Relaxed structures: HfTi3Al2

In HfTi3Al2, one Al atom in 12 was replaced by Ga or Pb. All runs used one cell of 36 atoms, in which the atoms and the lattice relaxed.

HfTi3Al2 (P-3m1), relaxed in r2SCAN+rVV10:
{"group": "P-3m1", "cell": {"a": 4.589, "c": 5.642}, "sites": [["Al", "2d", "1/3", "2/3", 0.2514], ["Hf", "1a", 0, 0, 0], ["Ti", "1b", 0, 0, 0.5], ["Ti", "2d", "1/3", "2/3", 0.7421]]}

Ga substituting for Al in HfTi3Al2 (P-3m1), 1 in 12, relaxed in r2SCAN:
{"group": "P31m", "cell": {"a": 7.96, "c": 11.303}, "sites": [["Al", "1a", 0, 0, 0.1256], ["Al", "2b", "1/3", "2/3", 0.1256], ["Al", "2b", "1/3", "2/3", 0.6255], ["Al", "3c", 0, 0.3334, 0.3743], ["Al", "3c", 0, 0.3336, 0.8746], ["Ga", "1a", 0, 0, 0.6255], ["Hf", "3c", 0, 0.6665, 0.5], ["Hf", "3c", 0, 0.6671, 0.9996], ["Ti", "1a", 0, 0, 0.372], ["Ti", "1a", 0, 0, 0.869], ["Ti", "2b", "1/3", "2/3", 0.3711], ["Ti", "2b", "1/3", "2/3", 0.8707], ["Ti", "3c", 0, 0.3309, 0.6291], ["Ti", "3c", 0, 0.3334, 0.1291], ["Ti", "3c", 0, 0.666, 0.7502], ["Ti", "3c", 0, 0.6669, 0.2504]]}

Ga substituting for Al in HfTi3Al2 (P-3m1), 1 in 12, relaxed in PBEsol:
{"group": "P31m", "cell": {"a": 7.914, "c": 11.177}, "sites": [["Al", "1a", 0, 0, 0.126], ["Al", "2b", "1/3", "2/3", 0.1259], ["Al", "2b", "1/3", "2/3", 0.6259], ["Al", "3c", 0, 0.3335, 0.374], ["Al", "3c", 0, 0.3336, 0.8742], ["Ga", "1a", 0, 0, 0.6257], ["Hf", "3c", 0, 0.6667, 0.5001], ["Hf", "3c", 0, 0.6672, 0.9997], ["Ti", "1a", 0, 0, 0.3728], ["Ti", "1a", 0, 0, 0.8692], ["Ti", "2b", "1/3", "2/3", 0.3716], ["Ti", "2b", "1/3", "2/3", 0.8711], ["Ti", "3c", 0, 0.3308, 0.6287], ["Ti", "3c", 0, 0.3334, 0.1286], ["Ti", "3c", 0, 0.6666, 0.75], ["Ti", "3c", 0, 0.6669, 0.2504]]}

Ga substituting for Al in HfTi3Al2 (P-3m1), 1 in 12, relaxed in r2SCAN+rVV10:
{"group": "P31m", "cell": {"a": 7.942, "c": 11.272}, "sites": [["Al", "1a", 0, 0, 0.1257], ["Al", "2b", "1/3", "2/3", 0.1256], ["Al", "2b", "1/3", "2/3", 0.6256], ["Al", "3c", 0, 0.3334, 0.3742], ["Al", "3c", 0, 0.3336, 0.8746], ["Ga", "1a", 0, 0, 0.6255], ["Hf", "3c", 0, 0.6666, 0.5], ["Hf", "3c", 0, 0.6671, 0.9996], ["Ti", "1a", 0, 0, 0.3722], ["Ti", "1a", 0, 0, 0.8689], ["Ti", "2b", "1/3", "2/3", 0.3712], ["Ti", "2b", "1/3", "2/3", 0.8707], ["Ti", "3c", 0, 0.3308, 0.6291], ["Ti", "3c", 0, 0.3334, 0.129], ["Ti", "3c", 0, 0.6661, 0.7501], ["Ti", "3c", 0, 0.6669, 0.2504]]}

Ga substituting for Al in HfTi3Al2 (P-3m1), 1 in 12, relaxed in HSE06:
{"group": "P31m", "cell": {"a": 7.937, "c": 11.347}, "sites": [["Al", "1a", 0, 0, 0.1262], ["Al", "2b", "1/3", "2/3", 0.1261], ["Al", "2b", "1/3", "2/3", 0.626], ["Al", "3c", 0, 0.3333, 0.3737], ["Al", "3c", 0, 0.3335, 0.8741], ["Ga", "1a", 0, 0, 0.6261], ["Hf", "3c", 0, 0.6663, 0.4998], ["Hf", "3c", 0, 0.667, 0.9995], ["Ti", "1a", 0, 0, 0.3717], ["Ti", "1a", 0, 0, 0.8691], ["Ti", "2b", "1/3", "2/3", 0.371], ["Ti", "2b", "1/3", "2/3", 0.8707], ["Ti", "3c", 0, 0.3314, 0.6292], ["Ti", "3c", 0, 0.3334, 0.1292], ["Ti", "3c", 0, 0.6656, 0.7504], ["Ti", "3c", 0, 0.6668, 0.2506]]}

Pb substituting for Al in HfTi3Al2 (P-3m1), 1 in 12, relaxed in r2SCAN:
{"group": "P31m", "cell": {"a": 8.004, "c": 11.345}, "sites": [["Al", "1a", 0, 0, 0.1254], ["Al", "2b", "1/3", "2/3", 0.1253], ["Al", "2b", "1/3", "2/3", 0.6251], ["Al", "3c", 0, 0.3328, 0.3732], ["Al", "3c", 0, 0.3334, 0.8756], ["Hf", "3c", 0, 0.6605, 0.4979], ["Hf", "3c", 0, 0.6654, 0.9999], ["Pb", "1a", 0, 0, 0.6278], ["Ti", "1a", 0, 0, 0.3655], ["Ti", "1a", 0, 0, 0.879], ["Ti", "2b", "1/3", "2/3", 0.3702], ["Ti", "2b", "1/3", "2/3", 0.8706], ["Ti", "3c", 0, 0.3324, 0.1287], ["Ti", "3c", 0, 0.3423, 0.6295], ["Ti", "3c", 0, 0.6587, 0.7516], ["Ti", "3c", 0, 0.6663, 0.2501]]}

Pb substituting for Al in HfTi3Al2 (P-3m1), 1 in 12, relaxed in PBEsol:
{"group": "P31m", "cell": {"a": 7.959, "c": 11.216}, "sites": [["Al", "1a", 0, 0, 0.1261], ["Al", "2b", "1/3", "2/3", 0.1257], ["Al", "2b", "1/3", "2/3", 0.6254], ["Al", "3c", 0, 0.3327, 0.3729], ["Al", "3c", 0, 0.3333, 0.8751], ["Hf", "3c", 0, 0.6606, 0.4979], ["Hf", "3c", 0, 0.6657, 0], ["Pb", "1a", 0, 0, 0.6284], ["Ti", "1a", 0, 0, 0.3666], ["Ti", "1a", 0, 0, 0.8796], ["Ti", "2b", "1/3", "2/3", 0.3709], ["Ti", "2b", "1/3", "2/3", 0.8709], ["Ti", "3c", 0, 0.3325, 0.1282], ["Ti", "3c", 0, 0.3426, 0.6288], ["Ti", "3c", 0, 0.6586, 0.7514], ["Ti", "3c", 0, 0.6666, 0.2501]]}

Pb substituting for Al in HfTi3Al2 (P-3m1), 1 in 12, relaxed in r2SCAN+rVV10:
{"group": "P31m", "cell": {"a": 7.986, "c": 11.313}, "sites": [["Al", "1a", 0, 0, 0.1256], ["Al", "2b", "1/3", "2/3", 0.1254], ["Al", "2b", "1/3", "2/3", 0.6252], ["Al", "3c", 0, 0.3328, 0.3732], ["Al", "3c", 0, 0.3333, 0.8755], ["Hf", "3c", 0, 0.6606, 0.4979], ["Hf", "3c", 0, 0.6655, 0.9999], ["Pb", "1a", 0, 0, 0.6279], ["Ti", "1a", 0, 0, 0.3659], ["Ti", "1a", 0, 0, 0.879], ["Ti", "2b", "1/3", "2/3", 0.3704], ["Ti", "2b", "1/3", "2/3", 0.8707], ["Ti", "3c", 0, 0.3324, 0.1286], ["Ti", "3c", 0, 0.3422, 0.6293], ["Ti", "3c", 0, 0.6588, 0.7516], ["Ti", "3c", 0, 0.6665, 0.2502]]}

Pb substituting for Al in HfTi3Al2 (P-3m1), 1 in 12, relaxed in HSE06:
{"group": "P31m", "cell": {"a": 7.98, "c": 11.379}, "sites": [["Al", "1a", 0, 0, 0.1257], ["Al", "2b", "1/3", "2/3", 0.1258], ["Al", "2b", "1/3", "2/3", 0.6255], ["Al", "3c", 0, 0.3328, 0.3726], ["Al", "3c", 0, 0.3335, 0.8751], ["Hf", "3c", 0, 0.6604, 0.4978], ["Hf", "3c", 0, 0.6653, 0.9995], ["Pb", "1a", 0, 0, 0.6283], ["Ti", "1a", 0, 0, 0.3658], ["Ti", "1a", 0, 0, 0.8785], ["Ti", "2b", "1/3", "2/3", 0.3701], ["Ti", "2b", "1/3", "2/3", 0.8706], ["Ti", "3c", 0, 0.3321, 0.1288], ["Ti", "3c", 0, 0.3427, 0.6296], ["Ti", "3c", 0, 0.6576, 0.7517], ["Ti", "3c", 0, 0.6667, 0.2507]]}
